Monoclinic In6Se3Te2S from first principles

In6Se3Te2S was modelled from In2SeS (R3m; itself made from InSe by substitution) by replacing 66.7% of the S by Te in an ordered pattern.

We optimised the atoms and lattice with plane-wave PBE+D3(BJ), keeping the symmetry. For comparison we relaxed it with the machine-learned potential PET-OMat-S+D3(BJ).

Computing times, on virtual CPUs of a shared Intel Xeon (Granite Rapids) server
Method | k-points | One run
PBE+D3(BJ) | 4×4×3 | 3.4 min on 1 CPU
PET-OMat-S+D3(BJ) | n/a | under 1 s on 1 CPU
One run is the wall time to compute the 12-atom cell from scratch, at fixed geometry with those k-points, plus any analysis of its bands, orbitals and charges, which differs between methods.

Spin-orbit coupling is left out of the properties listed below, though the crystal holds Te. The formation energy's elemental references include the S8 molecule.

Monoclinic, Cm (No. 8), with a = 7.112 Å, b = 12.313 Å, c = 8.782 Å, β = 105.4°
Te 4b (0.499, 0.3329, 0.502)
S 2a (0.487, 0, 0.468)
Se 4b (0.286, 0.3338, 0.856), 2a (0.285, 0, 0.846)
In 4b (0.284, 0.1584, 0.330), 2a (0.760, 0, 0.331), 4b (0.170, 0.1643, 0.000), 2a (0.664, 0, 0.001)

At 0 K, PBE+D3(BJ) finds no imaginary vibration at the zone centre. Its PBE+D3(BJ) energy of mixing from In2SeS and In2SeTe in the R3m structure is −4 meV/atom.

Property | PBE+D3(BJ) | PET-OMat-S+D3(BJ)
Band gap (eV) | 0.29 | n/a
Formation energy (eV/atom) | −0.422 | −0.431
Volume per atom (Å³) | 30.89 | 30.91
Bulk modulus (GPa) | 25 | 26
Shear modulus (GPa) | 14 | 13

The PBE+D3(BJ) gap is so narrow that the bands may be crossed or inverted.